C3I3N3 (R-3c)

C3I3N3 was modelled from C3Cl3N3 (C2/c) by replacing Cl by I.

rVV10: plane-wave DFT (our DFT code), gave the structure
HSE06+D3(BJ): hybrid DFT (our DFT code), relaxed for itself
r2SCAN50+SOC: hybrid DFT (our DFT code), at the rVV10 geometry
SevenNet-0+D3(BJ): machine-learned potential, relaxed for itself

Computing times, on virtual CPUs of a shared AMD EPYC server
Method | k-points | One run
rVV10 (our DFT code) | 4×4×3 | 43 s on 1 CPU
r2SCAN+D3(BJ) (VASP) | 4×4×3 | not given
MGGAC (VASP) | 4×4×3 | not given
r2SCAN50+SOC (our DFT code) | 2×2×2 | 6.5 min on 6 CPUs
HSE06+D3(BJ) (our DFT code) | 2×2×2 | 2 min on 1 CPU
SevenNet-0+D3(BJ) | n/a | under 1 s on 1 CPU
One run is the wall time to compute the 18-atom cell from scratch, at fixed geometry with those k-points, plus any analysis of its bands, orbitals and charges, which differs between methods. Semilocal runs correct the energies, forces and stresses of HSE06+D3(BJ) (our DFT code) for a coarse k-mesh, and a single run's time leaves them out.

The formation energy's elemental references include diamond-cubic C and the I2 molecule. HSE06+D3(BJ) (our DFT code): In tests on layered crystals, this functional made a layer's own lattice about 1% too small, and put the layers about 3% too close. r2SCAN50 is a global hybrid on r2SCAN. r2SCAN50 typically makes a semiconductor's gap 2.2 eV too wide. The HSE06+D3(BJ) k-mesh is coarse, which can put its gap about 0.05 eV off.

The crystal is trigonal, R-3c (No. 167, hexagonal axes), with a = 7.840 Å, c = 21.657 Å. Its sites are C 18e (0, 0.1666, 1/4); N 18e (0, 0.1754, 3/4); I 18e (0, 0.4373, 1/4). C has 1 I at 2.12 and 2 N at 1.34 Å.

At 0 K, rVV10 finds no imaginary vibration at the zone centre, though SevenNet-0+D3(BJ) finds a vibration that is very soft or unstable. In rVV10 it is unstable against its elements.

Property | rVV10 | HSE06+D3(BJ) | r2SCAN50+SOC | SevenNet-0+D3(BJ)
Band gap (eV) | 2.29 | 3.65 | 6.03 | n/a
Formation energy (eV/atom) | 0.139 | 0.193 | n/a | 0.120
Volume per atom (Å³) | 21.35 | 21.37 | n/a | 19.95
Bulk modulus (GPa) | 18 | 13 | n/a | n/a
Harmonic-mean electron mass (m_e) | 1.108 | n/a | n/a | n/a
Shear modulus (GPa) | 9 | 7 | n/a | n/a
Highest TO phonon at Γ (cm⁻¹) | 1370 | 1496 | n/a | 1394

In rVV10 the gap is nearly direct; the valence edge is mainly I p; the conduction edge is mainly C p and N p.